Relaxed structures: Hf2Ti5N7

The amount of P in Hf2Ti5N7 was varied, by putting it in place of one N atom (site 4 of 4) in cells of 42 and 14 atoms. In each cell the atoms and the lattice relaxed.

Hf2Ti5N7 (R-3m), relaxed in PBEsol:
{"group": "R-3m", "cell": {"a": 3.041, "c": 51.994}, "sites": [["Hf", "6c", 0, 0, 0.1406], ["N", "3b", 0, 0, 0.5], ["N", "6c", 0, 0, 0.0689], ["N", "6c", 0, 0, 0.2184], ["N", "6c", 0, 0, 0.3563], ["Ti", "3a", 0, 0, 0], ["Ti", "6c", 0, 0, 0.2873], ["Ti", "6c", 0, 0, 0.4251]]}

Hf2Ti5N7 (R-3m), relaxed in r2SCAN+rVV10:
{"group": "R-3m", "cell": {"a": 3.055, "c": 52.227}, "sites": [["Hf", "6c", 0, 0, 0.1407], ["N", "3b", 0, 0, 0.5], ["N", "6c", 0, 0, 0.069], ["N", "6c", 0, 0, 0.2181], ["N", "6c", 0, 0, 0.3563], ["Ti", "3a", 0, 0, 0], ["Ti", "6c", 0, 0, 0.2873], ["Ti", "6c", 0, 0, 0.4252]]}

Hf2Ti5N7 (R-3m), relaxed in HSE06:
{"group": "R-3m", "cell": {"a": 3.042, "c": 52.24}, "sites": [["Hf", "6c", 0, 0, 0.1406], ["N", "3b", 0, 0, 0.5], ["N", "6c", 0, 0, 0.0688], ["N", "6c", 0, 0, 0.2185], ["N", "6c", 0, 0, 0.3563], ["Ti", "3a", 0, 0, 0], ["Ti", "6c", 0, 0, 0.2873], ["Ti", "6c", 0, 0, 0.4251]]}

P substituting for N (site 4 of 4) in Hf2Ti5N7 (R-3m), 4.76% P, relaxed in r2SCAN:
42
Lattice="-4.6369 -2.6771 -0.0008 4.6373 -2.6778 0.0004 1.5479 0.8937 17.597" pbc="T T T"
P 0.001 -3.57 1.212
N -1.546 -0.892 1.219
N 1.546 -0.893 1.219
Ti -2.95 -1.869 2.546
Ti 2.952 -1.866 2.548
Ti -0.002 -1.62 2.546
N -1.521 -2.691 3.744
N 1.522 -2.691 3.747
N 4.638 -2.65 3.745
Ti -0.002 -3.571 4.85
Ti -1.541 -0.894 4.961
Ti 1.546 -0.888 4.961
N 1.545 -4.461 6.158
N 0.001 -1.787 6.158
N 3.096 -1.783 6.157
Hf -1.535 -2.682 7.467
Hf 1.538 -2.682 7.459
Hf 4.638 -2.667 7.468
N 0.001 -3.569 8.828
N -1.544 -0.892 8.816
N 1.547 -0.892 8.816
Hf 1.544 -4.457 10.167
Hf 0.004 -1.789 10.167
Hf 3.093 -1.785 10.168
N -1.544 -2.677 11.477
N 1.547 -2.677 11.473
N 0.001 0.001 11.477
Ti 0.026 -3.555 12.718
Ti 3.07 -3.556 12.706
Ti 1.547 -0.918 12.706
N 1.548 -4.46 13.889
N 0.003 -1.785 13.889
N 3.091 -1.785 13.889
Ti -1.548 -2.673 15.041
Ti 0.002 -0.004 15.041
Ti 1.55 -2.675 15.173
N 0.021 -3.558 16.281
N 3.076 -3.558 16.284
N 1.549 -0.912 16.284
Ti -0.149 -1.695 17.49
Ti 3.246 -1.696 17.491
Ti 1.549 0.718 17.491

P substituting for N (site 4 of 4) in Hf2Ti5N7 (R-3m), 4.76% P, relaxed in PBEsol:
42
Lattice="-4.6041 -2.6582 -0.0009 4.6045 -2.6589 0.0005 1.5373 0.8876 17.4862" pbc="T T T"
P 0.001 -3.544 1.203
N -1.535 -0.886 1.208
N 1.535 -0.886 1.208
Ti -2.933 -1.851 2.531
Ti 2.936 -1.85 2.53
Ti 0 -1.615 2.531
N -1.506 -2.674 3.712
N 1.508 -2.674 3.714
N 4.605 -2.626 3.713
Ti -0.002 -3.546 4.832
Ti -1.531 -0.886 4.914
Ti 1.536 -0.883 4.914
N -3.068 -1.771 6.101
N 0.001 -1.772 6.101
N 3.072 -1.771 6.101
Hf -1.527 -2.661 7.417
Hf 1.53 -2.661 7.412
Hf 4.606 -2.651 7.418
N 0.002 -3.544 8.768
N -1.534 -0.885 8.759
N 1.536 -0.886 8.76
Hf 1.535 -4.428 10.107
Hf 0.003 -1.774 10.107
Hf 3.072 -1.771 10.107
N -1.533 -2.658 11.425
N 1.536 -2.658 11.422
N 0.001 0.001 11.425
Ti 0.012 -3.538 12.638
Ti 3.062 -3.539 12.63
Ti 1.536 -0.896 12.63
N -3.068 -1.771 13.808
N 0.002 -1.771 13.809
N 3.071 -1.772 13.809
Ti -1.535 -2.655 14.967
Ti 0.003 -0.003 14.968
Ti 1.538 -2.657 15.057
N 0.027 -3.529 16.183
N 3.048 -3.529 16.185
N 1.538 -0.913 16.185
Ti -0.14 -1.688 17.375
Ti 3.214 -1.689 17.373
Ti 1.538 0.722 17.375

P substituting for N (site 4 of 4) in Hf2Ti5N7 (R-3m), 4.76% P, relaxed in r2SCAN+rVV10:
42
Lattice="-4.6267 -2.6712 -0.0009 4.6271 -2.6719 0.0005 1.5448 0.8919 17.5644" pbc="T T T"
P 0.001 -3.562 1.21
N -1.542 -0.89 1.216
N 1.542 -0.891 1.217
Ti -2.945 -1.863 2.542
Ti 2.947 -1.861 2.544
Ti -0.002 -1.619 2.542
N -1.517 -2.685 3.737
N 1.519 -2.685 3.74
N 4.628 -2.643 3.738
Ti -0.001 -3.563 4.848
Ti -1.538 -0.892 4.95
Ti 1.543 -0.886 4.95
N 1.542 -4.451 6.144
N 0.001 -1.783 6.144
N 3.089 -1.779 6.144
Hf 1.536 -2.676 7.447
Hf -1.533 -2.675 7.454
Hf 4.628 -2.662 7.454
N 0.002 -3.561 8.81
N -1.541 -0.89 8.799
N 1.544 -0.89 8.799
Hf 1.542 -4.448 10.148
Hf 0.004 -1.784 10.148
Hf 3.086 -1.78 10.149
N -1.541 -2.671 11.458
N 1.543 -2.671 11.454
N 0.001 0.001 11.459
Ti 3.067 -3.551 12.68
Ti 0.022 -3.549 12.691
Ti 1.544 -0.912 12.68
N 1.545 -4.45 13.864
N 0.004 -1.781 13.864
N 3.084 -1.781 13.864
Ti -1.544 -2.668 15.018
Ti 0.003 -0.003 15.018
Ti 1.547 -2.669 15.137
N 0.022 -3.55 16.251
N 3.069 -3.549 16.253
N 1.545 -0.911 16.253
Ti -0.145 -1.693 17.457
Ti 3.236 -1.694 17.457
Ti 1.546 0.72 17.457

P substituting for N (site 4 of 4) in Hf2Ti5N7 (R-3m), 4.76% P, relaxed in HSE06:
42
Lattice="-4.6172 -2.6658 -0.0007 4.6177 -2.6666 0.0003 1.541 0.8897 17.5232" pbc="T T T"
P 0.001 -3.554 1.202
N 3.077 -3.554 1.216
N 1.539 -0.891 1.216
Ti -2.927 -1.877 2.522
Ti 2.927 -1.865 2.531
Ti -0.01 -1.597 2.522
N -1.515 -2.68 3.717
N 1.515 -2.68 3.723
N 4.618 -2.639 3.718
Ti -0.005 -3.558 4.806
Ti -1.529 -0.896 4.95
Ti 1.538 -0.876 4.95
N 1.537 -4.443 6.106
N -0.001 -1.78 6.106
N 3.085 -1.774 6.105
Hf -1.526 -2.672 7.43
Hf 1.528 -2.673 7.413
Hf 4.619 -2.652 7.431
N 0.001 -3.555 8.798
N -1.537 -0.889 8.781
N 1.54 -0.887 8.781
Hf 1.536 -4.432 10.128
Hf 0.009 -1.786 10.128
Hf 3.077 -1.779 10.131
N -1.538 -2.665 11.446
N 1.539 -2.667 11.435
N 0.001 0 11.447
Ti 0.049 -3.527 12.681
Ti 3.035 -3.529 12.663
Ti 1.54 -0.94 12.663
N 1.542 -4.439 13.841
N 0.005 -1.778 13.841
N 3.076 -1.779 13.841
Ti -1.544 -2.66 14.96
Ti 0.002 -0.007 14.96
Ti 1.545 -2.663 15.154
N 0.019 -3.544 16.216
N 3.065 -3.543 16.219
N 1.543 -0.907 16.219
Ti -0.164 -1.678 17.422
Ti 3.25 -1.679 17.426
Ti 1.544 0.697 17.423

P substituting for N (site 4 of 4) in Hf2Ti5N7 (R-3m), 14.3% P, relaxed in r2SCAN:
14
Lattice="1.5562 2.6954 0 -1.5562 2.6954 0 0 -1.7969 18.1922" pbc="T T T"
P 0 1.797 1.259
Ti 0 3.594 3.029
N 0 0 4.106
Ti 0 1.797 5.27
N 0 3.594 6.54
Hf 0 0 7.825
N 0 1.797 9.151
Hf 0 3.594 10.508
N 0 0 11.816
Ti 0 1.797 13.027
N 0 3.594 14.197
Ti 0 0 15.419
N 0 1.797 16.606
Ti 0 3.594 17.688

P substituting for N (site 4 of 4) in Hf2Ti5N7 (R-3m), 14.3% P, relaxed in PBEsol:
14
Lattice="1.5429 2.6723 0 -1.5429 2.6723 0 0 -1.7816 18.1293" pbc="T T T"
P 0 1.782 1.253
Ti 0 3.563 3.03
N 0 0 4.095
Ti 0 1.782 5.262
N 0 3.563 6.502
Hf 0 0 7.799
N 0 1.782 9.124
Hf 0 3.563 10.472
N 0 0 11.79
Ti 0 1.782 12.982
N 0 3.563 14.149
Ti 0 0 15.359
N 0 1.782 16.541
Ti 0 3.563 17.61

P substituting for N (site 4 of 4) in Hf2Ti5N7 (R-3m), 14.3% P, relaxed in r2SCAN+rVV10:
14
Lattice="1.5525 2.689 0 -1.5525 2.689 0 0 -1.7927 18.1634" pbc="T T T"
P 0 1.793 1.258
Ti 0 3.585 3.024
N 0 0 4.101
Ti 0 1.793 5.264
N 0 3.585 6.527
Hf 0 0 7.814
N 0 1.793 9.137
Hf 0 3.585 10.49
N 0 0 11.799
Ti 0 1.793 13.004
N 0 3.585 14.174
Ti 0 0 15.393
N 0 1.793 16.578
Ti 0 3.585 17.661

P substituting for N (site 4 of 4) in Hf2Ti5N7 (R-3m), 14.3% P, relaxed in HSE06:
14
Lattice="1.5476 2.6804 0 -1.5476 2.6804 0 0 -1.787 18.1327" pbc="T T T"
P 0 1.787 1.254
Ti 0 3.574 3.012
N 0 0 4.083
Ti 0 1.787 5.237
N 0 3.574 6.495
Hf 0 0 7.794
N 0 1.787 9.118
Hf 0 3.574 10.479
N 0 0 11.806
Ti 0 1.787 12.986
N 0 3.574 14.159
Ti 0 0 15.386
N 0 1.787 16.555
Ti 0 3.574 17.632
